Relaxed structures: Sr2MgIr3Sb4

In Sr2MgIr3Sb4, one Ir atom in 9 (4-fold site) was replaced by Fe, Ru or Pd. All runs used one cell of 30 atoms, in which the atoms and the lattice relaxed.

Sr2MgIr3Sb4 (C222), relaxed in r2SCAN:
{"group": "C222", "cell": {"a": 6.51, "b": 6.512, "c": 10.91}, "sites": [["Ir", "2b", 0, 0.5, 0], ["Ir", "4k", 0.25, 0.25, 0.3846], ["Mg", "2a", 0, 0, 0], ["Sb", "2c", 0, 0.5, 0.5], ["Sb", "2d", 0, 0, 0.5], ["Sb", "4k", 0.25, 0.25, 0.1422], ["Sr", "4k", 0.25, 0.25, 0.7446]]}

Sr2MgIr3Sb4 (C222), relaxed in PBEsol:
{"group": "C222", "cell": {"a": 6.46, "b": 6.46, "c": 10.872}, "sites": [["Ir", "2b", 0, 0.5, 0], ["Ir", "4k", 0.25, 0.25, 0.3834], ["Mg", "2a", 0, 0, 0], ["Sb", "2c", 0, 0.5, 0.5], ["Sb", "2d", 0, 0, 0.5], ["Sb", "4k", 0.25, 0.25, 0.1426], ["Sr", "4k", 0.25, 0.25, 0.7447]]}

Sr2MgIr3Sb4 (C222), relaxed in HSE06:
{"group": "C222", "cell": {"a": 6.482, "b": 6.485, "c": 10.879}, "sites": [["Ir", "2b", 0, 0.5, 0], ["Ir", "4k", 0.25, 0.25, 0.3849], ["Mg", "2a", 0, 0, 0], ["Sb", "2c", 0, 0.5, 0.5], ["Sb", "2d", 0, 0, 0.5], ["Sb", "4k", 0.25, 0.25, 0.1428], ["Sr", "4k", 0.25, 0.25, 0.7448]]}

Sr2MgIr3Sb4 (C222), relaxed in HSE12s:
{"group": "C222", "cell": {"a": 6.475, "b": 6.479, "c": 10.848}, "sites": [["Ir", "2b", 0, 0.5, 0], ["Ir", "4k", 0.25, 0.25, 0.3854], ["Mg", "2a", 0, 0, 0], ["Sb", "2c", 0, 0.5, 0.5], ["Sb", "2d", 0, 0, 0.5], ["Sb", "4k", 0.25, 0.25, 0.1428], ["Sr", "4k", 0.25, 0.25, 0.7447]]}

Fe substituting for Ir (4-fold site) in Sr2MgIr3Sb4 (C222), 1 in 9, spin-polarized, relaxed in r2SCAN:
{"group": "C222", "cell": {"a": 6.517, "b": 19.538, "c": 11.019}, "sites": [["Fe", "2b", 0, 0.5, 0], ["Ir", "4g", 0, 0.1735, 0], ["Ir", "4k", 0.25, 0.25, 0.6146], ["Ir", "8l", 0.25, 0.0832, 0.3853], ["Mg", "2a", 0, 0, 0], ["Mg", "4g", 0, 0.3279, 0], ["Sb", "2c", 0, 0.5, 0.5], ["Sb", "2d", 0, 0, 0.5], ["Sb", "4h", 0, 0.1666, 0.5], ["Sb", "4h", 0, 0.3335, 0.5], ["Sb", "4k", 0.25, 0.25, 0.8523], ["Sb", "8l", 0.2461, 0.0866, 0.1431], ["Sr", "4k", 0.25, 0.25, 0.2589], ["Sr", "8l", 0.2489, 0.0836, 0.74]]}

Fe substituting for Ir (4-fold site) in Sr2MgIr3Sb4 (C222), 1 in 9, spin-polarized, relaxed in PBEsol:
{"group": "C222", "cell": {"a": 6.459, "b": 19.342, "c": 10.958}, "sites": [["Fe", "2b", 0, 0.5, 0], ["Ir", "4g", 0, 0.1702, 0], ["Ir", "4k", 0.25, 0.25, 0.6158], ["Ir", "8l", 0.2499, 0.4169, 0.383], ["Mg", "2a", 0, 0, 0], ["Mg", "4g", 0, 0.3288, 0], ["Sb", "2c", 0, 0.5, 0.5], ["Sb", "2d", 0, 0, 0.5], ["Sb", "4h", 0, 0.1665, 0.5], ["Sb", "4h", 0, 0.3336, 0.5], ["Sb", "4k", 0.25, 0.25, 0.8533], ["Sb", "8l", 0.2484, 0.4152, 0.1424], ["Sr", "4k", 0.25, 0.25, 0.2579], ["Sr", "8l", 0.2472, 0.0839, 0.7412]]}

Ru substituting for Ir (4-fold site) in Sr2MgIr3Sb4 (C222), 1 in 9, relaxed in r2SCAN:
{"group": "C222", "cell": {"a": 6.513, "b": 19.556, "c": 10.911}, "sites": [["Ir", "4g", 0, 0.1613, 0], ["Ir", "4k", 0.25, 0.25, 0.6161], ["Ir", "8l", 0.2495, 0.0835, 0.3851], ["Mg", "2a", 0, 0, 0], ["Mg", "4g", 0, 0.3343, 0], ["Ru", "2b", 0, 0.5, 0], ["Sb", "2c", 0, 0.5, 0.5], ["Sb", "2d", 0, 0, 0.5], ["Sb", "4h", 0, 0.1671, 0.5], ["Sb", "4h", 0, 0.3331, 0.5], ["Sb", "4k", 0.25, 0.25, 0.86], ["Sb", "8l", 0.2454, 0.4183, 0.1429], ["Sr", "4k", 0.25, 0.25, 0.2547], ["Sr", "8l", 0.2472, 0.085, 0.7418]]}

Ru substituting for Ir (4-fold site) in Sr2MgIr3Sb4 (C222), 1 in 9, relaxed in PBEsol:
{"group": "C222", "cell": {"a": 6.463, "b": 19.398, "c": 10.868}, "sites": [["Ir", "4g", 0, 0.1635, 0], ["Ir", "4k", 0.25, 0.25, 0.617], ["Ir", "8l", 0.2496, 0.0834, 0.3837], ["Mg", "2a", 0, 0, 0], ["Mg", "4g", 0, 0.3337, 0], ["Ru", "2b", 0, 0.5, 0], ["Sb", "2c", 0, 0.5, 0.5], ["Sb", "2d", 0, 0, 0.5], ["Sb", "4h", 0, 0.167, 0.5], ["Sb", "4h", 0, 0.3332, 0.5], ["Sb", "4k", 0.25, 0.25, 0.8588], ["Sb", "8l", 0.2461, 0.418, 0.1427], ["Sr", "4k", 0.25, 0.25, 0.255], ["Sr", "8l", 0.2478, 0.0846, 0.7423]]}

Pd substituting for Ir (4-fold site) in Sr2MgIr3Sb4 (C222), 1 in 9, relaxed in r2SCAN:
{"group": "C222", "cell": {"a": 6.507, "b": 19.593, "c": 10.985}, "sites": [["Ir", "4g", 0, 0.1732, 0], ["Ir", "4k", 0.25, 0.25, 0.6142], ["Ir", "8l", 0.2495, 0.0833, 0.3851], ["Mg", "2a", 0, 0, 0], ["Mg", "4g", 0, 0.3303, 0], ["Pd", "2b", 0, 0.5, 0], ["Sb", "2c", 0, 0.5, 0.5], ["Sb", "2d", 0, 0, 0.5], ["Sb", "4h", 0, 0.1666, 0.5], ["Sb", "4h", 0, 0.3336, 0.5], ["Sb", "4k", 0.25, 0.25, 0.8535], ["Sb", "8l", 0.2393, 0.0881, 0.144], ["Sr", "4k", 0.25, 0.25, 0.2591], ["Sr", "8l", 0.2462, 0.4176, 0.7437]]}

Pd substituting for Ir (4-fold site) in Sr2MgIr3Sb4 (C222), 1 in 9, relaxed in PBEsol:
{"group": "C222", "cell": {"a": 6.458, "b": 19.434, "c": 10.933}, "sites": [["Ir", "4g", 0, 0.1724, 0], ["Ir", "4k", 0.25, 0.25, 0.6153], ["Ir", "8l", 0.2496, 0.0833, 0.3839], ["Mg", "2a", 0, 0, 0], ["Mg", "4g", 0, 0.3307, 0], ["Pd", "2b", 0, 0.5, 0], ["Sb", "2c", 0, 0.5, 0.5], ["Sb", "2d", 0, 0, 0.5], ["Sb", "4h", 0, 0.1666, 0.5], ["Sb", "4h", 0, 0.3336, 0.5], ["Sb", "4k", 0.25, 0.25, 0.8535], ["Sb", "8l", 0.2405, 0.0876, 0.144], ["Sr", "4k", 0.25, 0.25, 0.2587], ["Sr", "8l", 0.2469, 0.4176, 0.7438]]}

Pd substituting for Ir (4-fold site) in Sr2MgIr3Sb4 (C222), 1 in 9, relaxed in HSE06:
{"group": "C222", "cell": {"a": 6.476, "b": 19.533, "c": 10.958}, "sites": [["Ir", "4g", 0, 0.1746, 0], ["Ir", "4k", 0.25, 0.25, 0.6139], ["Ir", "8l", 0.2493, 0.0834, 0.3856], ["Mg", "2a", 0, 0, 0], ["Mg", "4g", 0, 0.3305, 0], ["Pd", "2b", 0, 0.5, 0], ["Sb", "2c", 0, 0.5, 0.5], ["Sb", "2d", 0, 0, 0.5], ["Sb", "4h", 0, 0.1668, 0.5], ["Sb", "4h", 0, 0.3335, 0.5], ["Sb", "4k", 0.25, 0.25, 0.8524], ["Sb", "8l", 0.236, 0.0893, 0.145], ["Sr", "4k", 0.25, 0.25, 0.2598], ["Sr", "8l", 0.2448, 0.4179, 0.7438]]}

Pd substituting for Ir (4-fold site) in Sr2MgIr3Sb4 (C222), 1 in 9, relaxed in HSE12s:
{"group": "C222", "cell": {"a": 6.476, "b": 19.532, "c": 10.917}, "sites": [["Ir", "4g", 0, 0.1749, 0], ["Ir", "4k", 0.25, 0.25, 0.6133], ["Ir", "8l", 0.2493, 0.0834, 0.3864], ["Mg", "2a", 0, 0, 0], ["Mg", "4g", 0, 0.3306, 0], ["Pd", "2b", 0, 0.5, 0], ["Sb", "2c", 0, 0.5, 0.5], ["Sb", "2d", 0, 0, 0.5], ["Sb", "4h", 0, 0.1668, 0.5], ["Sb", "4h", 0, 0.3335, 0.5], ["Sb", "4k", 0.25, 0.25, 0.8524], ["Sb", "8l", 0.2352, 0.0895, 0.1451], ["Sr", "4k", 0.25, 0.25, 0.26], ["Sr", "8l", 0.2444, 0.418, 0.7436]]}
